Monoclinic GeSSe from first principles

GeSSe was derived from GeSSe (I212121; itself made from GeSe2 by substitution) by rearranging the S and Se atoms into a pattern of space group Cc.

VASP relaxed the cell in PBEsol, with PBE PAW potentials (S, Ge_d, Se), a 500 eV cutoff, Gaussian smearing of 0.02 eV. A copy was also relaxed with the machine-learned potential PET-OMat-S.

Computing times, on virtual CPUs of a shared server
Method | k-points | One run
PBEsol (VASP) | 5×5×5 | not given
r2SCAN (GPAW) | 5×5×5 | 6.3 min on 2 CPUs
HSE06@PBE (GPAW) | 3×3×3 | 56 s on 2 CPUs
PET-OMat-S | n/a | under 1 s on 1 CPU
One run is the wall time to compute the 6-atom cell from scratch, at fixed geometry with those k-points, plus any analysis of its bands, orbitals and charges, which differs between methods.

The formation energy's elemental references include the S8 molecule.

The crystal is monoclinic (Cc). Its primitive cell in POSCAR format:
GeSSe
1.0
-0.0252 5.7078 -0.0636
5.7078 -0.0252 -0.0636
-2.7917 -2.7917 -4.5793
S Se Ge
2 2 2
Direct
0.756 0.4909 0.5009
0.9864 0.2605 0.0009
0.251 0.0042 0.4989
0.4997 0.7555 0.9989
0.6328 0.3786 0.7502
0.8741 0.1373 0.2502

Ge has 2 S at 2.24 and 2 Se at 2.37 Å.

Property | PBEsol | PET-OMat-S
Formation energy (eV/atom) | −0.276 | −0.288
Bulk modulus (GPa) | 20 | 16
Shear modulus (GPa) | 13 | 12

At 0 K, PBEsol finds no imaginary vibration at the zone centre.